Relaxed structures: GaN

Biaxial strain was applied to GaN in the (001) plane. Positive strain is tensile. The atoms and the rest of the lattice relaxed, so that the only stress is the imposed one.

GaN (F-43m), +1% biaxial strain in the (001) plane, relaxed in PBEsol:
{"group": "I-4m2", "cell": {"a": 3.212, "c": 4.448}, "sites": [["Ga", "2a", 0, 0, 0], ["N", "2c", 0, 0.5, 0.25]]}

GaN (F-43m), +2% biaxial strain in the (001) plane, relaxed in PBEsol:
{"group": "I-4m2", "cell": {"a": 3.244, "c": 4.397}, "sites": [["Ga", "2a", 0, 0, 0], ["N", "2c", 0, 0.5, 0.25]]}

GaN (F-43m), +3% biaxial strain in the (001) plane, relaxed in PBEsol:
{"group": "I-4m2", "cell": {"a": 3.276, "c": 4.345}, "sites": [["Ga", "2a", 0, 0, 0], ["N", "2c", 0, 0.5, 0.25]]}

GaN (F-43m), +3% biaxial strain in the (001) plane, other dimensions held, relaxed in PBEsol:
{"group": "I-4m2", "cell": {"a": 3.276, "c": 4.498}, "sites": [["Ga", "2a", 0, 0, 0], ["N", "2c", 0, 0.5, 0.25]]}
